Relaxed structures: Cs2FeF6

Films of Cs2FeF6 with (11-20) faces were cut to different thicknesses. Each has the bulk's composition, and bare surfaces. Indices refer to the conventional cell of the ordered crystal (P-3m1). The in-plane lattice was held at the bulk's, and all atoms relaxed.

Cs2FeF6 (P-3m1), spin-polarized, relaxed in PBEsol:
{"group": "P-3m1", "cell": {"a": 6.076, "c": 5.048}, "sites": [["Cs", "2d", "1/3", "2/3", 0.2921], ["F", "6i", 0.145, 0.2899, 0.7946], ["Fe", "1a", 0, 0, 0]]}

The (11-20) surface of Cs2FeF6 (P-3m1), 6.1 Å film, spin-polarized, relaxed in r2SCAN:
18
Lattice="5.0013 0 0 0 10.6201 0 0 0 18.6809" pbc="T T F"
F 3.897 4.723 6.838
F 1.104 5.897 6.838
Cs 3.398 2.025 7.76
Cs 1.604 8.595 7.76
F 0.889 3.556 8.122
Fe 0 5.31 8.071
F 4.112 7.065 8.122
F 1.089 0.618 9.295
F 3.912 10.002 9.295
F 3.912 4.692 9.386
F 1.089 5.928 9.386
Fe 0 0 10.61
F 4.112 1.755 10.559
F 0.889 8.866 10.559
Cs 1.604 3.285 10.921
Cs 3.398 7.335 10.921
F 1.104 0.587 11.843
F 3.897 10.033 11.843

The (11-20) surface of Cs2FeF6 (P-3m1), 6.1 Å film, spin-polarized, relaxed in PBEsol:
18
Lattice="5.0477 0 0 0 10.5245 0 0 0 18.6809" pbc="T T F"
F 3.943 4.677 6.838
F 1.104 5.847 6.838
Cs 3.44 2.028 7.799
Cs 1.608 8.497 7.799
F 0.89 3.491 8.122
Fe 0 5.262 8.071
F 4.158 7.033 8.122
F 1.094 0.606 9.297
F 3.953 9.918 9.297
F 3.953 4.656 9.384
F 1.094 5.869 9.384
Fe 0 0 10.61
F 4.158 1.771 10.559
F 0.89 8.753 10.559
Cs 1.608 3.234 10.882
Cs 3.44 7.29 10.882
F 1.104 0.585 11.843
F 3.943 9.939 11.843

The (11-20) surface of Cs2FeF6 (P-3m1), 9.1 Å film, spin-polarized, relaxed in r2SCAN:
27
Lattice="5.0013 0 0 0 10.6201 0 0 0 21.719" pbc="T T F"
F 3.914 4.68 6.586
F 1.088 5.94 6.586
Fe 0 5.31 7.805
Cs 3.387 2.043 7.884
F 0.901 3.556 7.903
F 4.1 7.064 7.903
Cs 1.615 8.577 7.884
F 3.915 4.672 9.118
F 1.086 5.948 9.118
F 1.051 0.672 9.569
F 3.95 9.948 9.569
Fe 0 0 10.86
F 3.989 1.667 10.86
Cs 1.415 3.549 10.86
Cs 3.586 7.071 10.86
F 1.012 8.953 10.86
F 1.051 0.672 12.15
F 3.95 9.948 12.15
F 3.915 4.672 12.601
F 1.086 5.948 12.601
Cs 3.387 2.043 13.835
F 0.901 3.556 13.817
F 4.1 7.064 13.817
Cs 1.615 8.577 13.835
Fe 0 5.31 13.914
F 3.914 4.68 15.133
F 1.088 5.94 15.133

The (11-20) surface of Cs2FeF6 (P-3m1), 9.1 Å film, spin-polarized, relaxed in PBEsol:
27
Lattice="5.0477 0 0 0 10.5245 0 0 0 21.719" pbc="T T F"
F 3.963 4.629 6.609
F 1.085 5.896 6.609
Fe 0 5.262 7.825
F 0.9 3.524 7.92
F 4.148 7 7.92
Cs 3.426 2.018 7.967
Cs 1.622 8.506 7.967
F 3.961 4.634 9.136
F 1.087 5.891 9.136
F 1.059 0.686 9.546
F 3.988 9.838 9.546
Fe 0 0 10.86
F 4.029 1.681 10.86
Cs 1.385 3.491 10.86
Cs 3.663 7.033 10.86
F 1.019 8.843 10.86
F 1.059 0.686 12.173
F 3.988 9.838 12.173
F 3.961 4.634 12.583
F 1.087 5.891 12.583
Cs 3.426 2.018 13.752
F 0.9 3.524 13.799
F 4.148 7 13.799
Cs 1.622 8.506 13.752
Fe 0 5.262 13.894
F 3.963 4.629 15.11
F 1.085 5.896 15.11

The (11-20) surface of Cs2FeF6 (P-3m1), 12.2 Å film, spin-polarized, relaxed in r2SCAN:
36
Lattice="5.0013 0 0 0 10.6201 0 0 0 24.7572" pbc="T T F"
F 3.907 4.701 6.674
F 1.094 5.919 6.674
Cs 3.365 2.057 7.832
Cs 1.637 8.563 7.832
Fe 0 5.31 7.901
F 0.891 3.559 7.99
F 4.11 7.061 7.99
F 3.913 4.674 9.211
F 1.089 5.946 9.211
F 1.052 0.672 9.412
F 3.95 9.948 9.412
Fe 0 0 10.7
F 4.001 1.672 10.724
F 1.001 8.948 10.724
Cs 1.447 3.528 10.942
Cs 3.554 7.092 10.942
F 1.057 0.677 11.979
F 3.944 9.943 11.979
F 3.944 4.633 12.778
F 1.057 5.987 12.778
Cs 3.554 1.782 13.815
Cs 1.447 8.838 13.815
F 1.001 3.638 14.033
F 4.001 6.982 14.033
Fe 0 5.31 14.057
F 3.95 4.638 15.345
F 1.052 5.982 15.345
F 1.089 0.636 15.546
F 3.913 9.984 15.546
F 4.11 1.751 16.767
F 0.891 8.869 16.767
Fe 0 0 16.856
Cs 1.637 3.253 16.925
Cs 3.365 7.367 16.925
F 1.094 0.609 18.084
F 3.907 10.012 18.084

The (11-20) surface of Cs2FeF6 (P-3m1), 12.2 Å film, spin-polarized, relaxed in PBEsol:
36
Lattice="5.0477 0 0 0 10.5245 0 0 0 24.7572" pbc="T T F"
F 3.954 4.653 6.702
F 1.093 5.871 6.702
Cs 3.388 2.049 7.921
Fe 0 5.262 7.927
Cs 1.659 8.475 7.921
F 0.884 3.527 8.015
F 4.164 6.997 8.015
F 3.955 4.64 9.233
F 1.092 5.884 9.233
F 1.057 0.675 9.407
F 3.991 9.85 9.407
Fe 0 0 10.707
F 4.045 1.687 10.739
F 1.003 8.838 10.739
Cs 1.424 3.491 10.979
Cs 3.624 7.033 10.979
F 1.065 0.682 11.997
F 3.983 9.843 11.997
F 3.983 4.58 12.76
F 1.065 5.944 12.76
Cs 3.624 1.771 13.778
Cs 1.424 8.753 13.778
F 1.003 3.576 14.018
Fe 0 5.262 14.05
F 4.045 6.949 14.018
F 3.991 4.587 15.35
F 1.057 5.937 15.35
F 1.092 0.622 15.524
F 3.955 9.903 15.524
F 4.164 1.735 16.743
F 0.884 8.789 16.743
Fe 0 0 16.83
Cs 1.659 3.213 16.836
Cs 3.388 7.312 16.836
F 1.093 0.609 18.055
F 3.954 9.916 18.055
